Relaxed structures: Au3In

Biaxial strain was applied to Au3In in the (001) plane. Positive strain is tensile. The atoms and the rest of the lattice relaxed, so that the only stress is the imposed one.

Au3In (Pmmn), relaxed in r2SCAN+SOC (our DFT code):
{"group": "Pmmn", "origin": 2, "cell": {"a": 4.685, "b": 5.993, "c": 5.195}, "sites": [["Au", "2a", 0.25, 0.25, 0.1636], ["Au", "4e", 0.25, 0.0019, 0.6657], ["In", "2b", 0.25, 0.75, 0.1695]]}

Au3In (Pmmn), relaxed in MS0 (VASP):
{"group": "Pmmn", "origin": 2, "cell": {"a": 4.673, "b": 5.87, "c": 5.159}, "sites": [["Au", "2a", 0.25, 0.25, 0.1633], ["Au", "4e", 0.25, 0.0019, 0.6655], ["In", "2b", 0.25, 0.75, 0.1692]]}

Au3In (Pmmn), relaxed in HSE12s (our DFT code):
{"group": "Pmmn", "origin": 2, "cell": {"a": 4.754, "b": 5.995, "c": 5.176}, "sites": [["Au", "2a", 0.25, 0.25, 0.1617], ["Au", "4e", 0.25, 0.0016, 0.6642], ["In", "2b", 0.25, 0.75, 0.1694]]}

Au3In (Pmmn), -1.5% biaxial strain in the (001) plane, relaxed in r2SCAN (our DFT code):
{"group": "Pmmn", "origin": 2, "cell": {"a": 4.622, "b": 5.931, "c": 5.322}, "sites": [["Au", "2a", 0.25, 0.25, 0.1643], ["Au", "4e", 0.25, 0.0021, 0.6651], ["In", "2b", 0.25, 0.75, 0.1661]]}

Au3In (Pmmn), -1.5% biaxial strain in the (001) plane, relaxed in PBEsol (our DFT code):
{"group": "Pmmn", "origin": 2, "cell": {"a": 4.606, "b": 5.849, "c": 5.269}, "sites": [["Au", "2a", 0.25, 0.25, 0.165], ["Au", "4e", 0.25, 0.0022, 0.6639], ["In", "2b", 0.25, 0.75, 0.1641]]}

Au3In (Pmmn), -1.5% biaxial strain in the (001) plane, relaxed in HSE06 (our DFT code):
{"group": "Pmmn", "origin": 2, "cell": {"a": 4.682, "b": 5.9, "c": 5.278}, "sites": [["Au", "2a", 0.25, 0.25, 0.1598], ["Au", "4e", 0.25, 0.0021, 0.6623], ["In", "2b", 0.25, 0.75, 0.166]]}

Au3In (Pmmn), -0.75% biaxial strain in the (001) plane, relaxed in r2SCAN (our DFT code):
{"group": "Pmmn", "origin": 2, "cell": {"a": 4.657, "b": 5.976, "c": 5.261}, "sites": [["Au", "2a", 0.25, 0.25, 0.1629], ["Au", "4e", 0.25, 0.0018, 0.6654], ["In", "2b", 0.25, 0.75, 0.1687]]}

Au3In (Pmmn), -0.75% biaxial strain in the (001) plane, relaxed in PBEsol (our DFT code):
{"group": "Pmmn", "origin": 2, "cell": {"a": 4.641, "b": 5.893, "c": 5.211}, "sites": [["Au", "2a", 0.25, 0.25, 0.165], ["Au", "4e", 0.25, 0.0022, 0.6648], ["In", "2b", 0.25, 0.75, 0.1663]]}

Au3In (Pmmn), -0.75% biaxial strain in the (001) plane, relaxed in HSE06 (our DFT code):
{"group": "Pmmn", "origin": 2, "cell": {"a": 4.717, "b": 5.944, "c": 5.222}, "sites": [["Au", "2a", 0.25, 0.25, 0.161], ["Au", "4e", 0.25, 0.0019, 0.6634], ["In", "2b", 0.25, 0.75, 0.1676]]}

Au3In (Pmmn), +0.75% biaxial strain in the (001) plane, relaxed in HSE06 (our DFT code):
{"group": "Pmmn", "origin": 2, "cell": {"a": 4.789, "b": 6.034, "c": 5.128}, "sites": [["Au", "2a", 0.25, 0.25, 0.1622], ["Au", "4e", 0.25, 0.0014, 0.6647], ["In", "2b", 0.25, 0.75, 0.1702]]}

Au3In (Pmmn), +1.5% biaxial strain in the (001) plane, relaxed in r2SCAN+SOC (our DFT code):
{"group": "Pmmn", "origin": 2, "cell": {"a": 4.755, "b": 6.083, "c": 5.079}, "sites": [["Au", "2a", 0.25, 0.25, 0.1625], ["Au", "4e", 0.25, 0.0014, 0.6662], ["In", "2b", 0.25, 0.75, 0.1723]]}

Au3In (Pmmn), +1.5% biaxial strain in the (001) plane, relaxed in MS0 (VASP):
{"group": "Pmmn", "origin": 2, "cell": {"a": 4.742, "b": 5.96, "c": 5.044}, "sites": [["Au", "2a", 0.25, 0.25, 0.1641], ["Au", "4e", 0.25, 0.0014, 0.6671], ["In", "2b", 0.25, 0.75, 0.1725]]}

Au3In (Pmmn), +1.5% biaxial strain in the (001) plane, relaxed in HSE12s (our DFT code):
{"group": "Pmmn", "origin": 2, "cell": {"a": 4.825, "b": 6.084, "c": 5.075}, "sites": [["Au", "2a", 0.25, 0.25, 0.1641], ["Au", "4e", 0.25, 0.0008, 0.6666], ["In", "2b", 0.25, 0.75, 0.1723]]}

Au3In (Pmmn), +1.5% biaxial strain in the (001) plane, relaxed in HSE06 (our DFT code):
{"group": "Pmmn", "origin": 2, "cell": {"a": 4.824, "b": 6.079, "c": 5.076}, "sites": [["Au", "2a", 0.25, 0.25, 0.1636], ["Au", "4e", 0.25, 0.001, 0.6661], ["In", "2b", 0.25, 0.75, 0.1719]]}

Au3In (Pmmn), +1.5% biaxial strain in the (001) plane, other dimensions held, relaxed in r2SCAN (our DFT code):
{"group": "Pmmn", "origin": 2, "cell": {"a": 4.763, "b": 6.111, "c": 5.211}, "sites": [["Au", "2a", 0.25, 0.25, 0.161], ["Au", "4e", 0.25, 0.0014, 0.665], ["In", "2b", 0.25, 0.75, 0.1719]]}

Au3In (Pmmn), +1.5% biaxial strain in the (001) plane, other dimensions held, relaxed in PBEsol (our DFT code):
{"group": "Pmmn", "origin": 2, "cell": {"a": 4.746, "b": 6.027, "c": 5.161}, "sites": [["Au", "2a", 0.25, 0.25, 0.1658], ["Au", "4e", 0.25, 0.0019, 0.6656], ["In", "2b", 0.25, 0.75, 0.169]]}

Au3In (Pmmn), +1.5% biaxial strain in the (001) plane, other dimensions held, relaxed in HSE06 (our DFT code):
{"group": "Pmmn", "origin": 2, "cell": {"a": 4.824, "b": 6.079, "c": 5.177}, "sites": [["Au", "2a", 0.25, 0.25, 0.1616], ["Au", "4e", 0.25, 0.0017, 0.6639], ["In", "2b", 0.25, 0.75, 0.1699]]}
